Tetragonal Cs2SrSnCl6 from first principles

Cs2SrSnCl6 was modelled from Cs2PbSnCl6 (P4/mmm; itself made from CsPbBr3 by substitution) by replacing Pb by Sr.

How was it computed?
Structure relaxed by PBEsol in the program VASP. Also run on that structure: the hybrid HSE06@PBE (GPAW). Relaxed separately: the machine-learned potential PET-OMAD-S.

Computing times, on virtual CPUs of a shared server
Method | k-points | One run
PBEsol (VASP) | 4×4×2 | not given
HSE06@PBE (GPAW) | 3×3×1 | 75 s on 2 CPUs
PET-OMAD-S | n/a | under 1 s on 1 CPU
One run is the wall time to compute the 10-atom cell from scratch, at fixed geometry with those k-points, plus any analysis of its bands, orbitals and charges, which differs between methods.

A machine-learned potential finds that this structure, once disturbed, distorts and gains at least 12 meV per atom.

Where are the atoms?
The crystal is tetragonal (P4/mmm). Its primitive cell in POSCAR format:
Cs2SrSnCl6
1.0
3.9421 0 3.9421
3.9421 0 -3.9421
0 11.1575 0
Cl Sn Cs Sr
6 1 2 1
Direct
0.5 0 0
0 0.5 0
0.5 0.5 0.7529
0.5 0 0.5
0 0.5 0.5
0.5 0.5 0.2471
0.5 0.5 0
0 0 0.7562
0 0 0.2438
0.5 0.5 0.5

Sr has 6 Cl at 2.79 to 2.82 Å; Sn has 6 Cl at 2.76 to 2.79 Å.

What does the calculation predict?
Property | Method and value
Band gap (eV) | PBEsol gives 1.48, HSE06@PBE gives 2.13
Formation energy (eV/atom) | PBEsol gives −1.898, PET-OMAD-S gives −1.900
Volume per atom (Å³) | PBEsol gives 34.68, PET-OMAD-S gives 34.49
Bulk modulus (GPa) | PET-OMAD-S gives 23
Harmonic-mean electron mass (m_e) | PBEsol gives 0.263
Harmonic-mean hole mass (m_e) | PBEsol gives 0.19

In PBEsol the gap is nearly direct; the valence edge is mainly Cl p and Sn s; the conduction edge is mainly Sn p.

What is known of its stability?
At 0 K, PBEsol finds it unstable, with imaginary vibration at the zone centre (down to 54i cm⁻¹).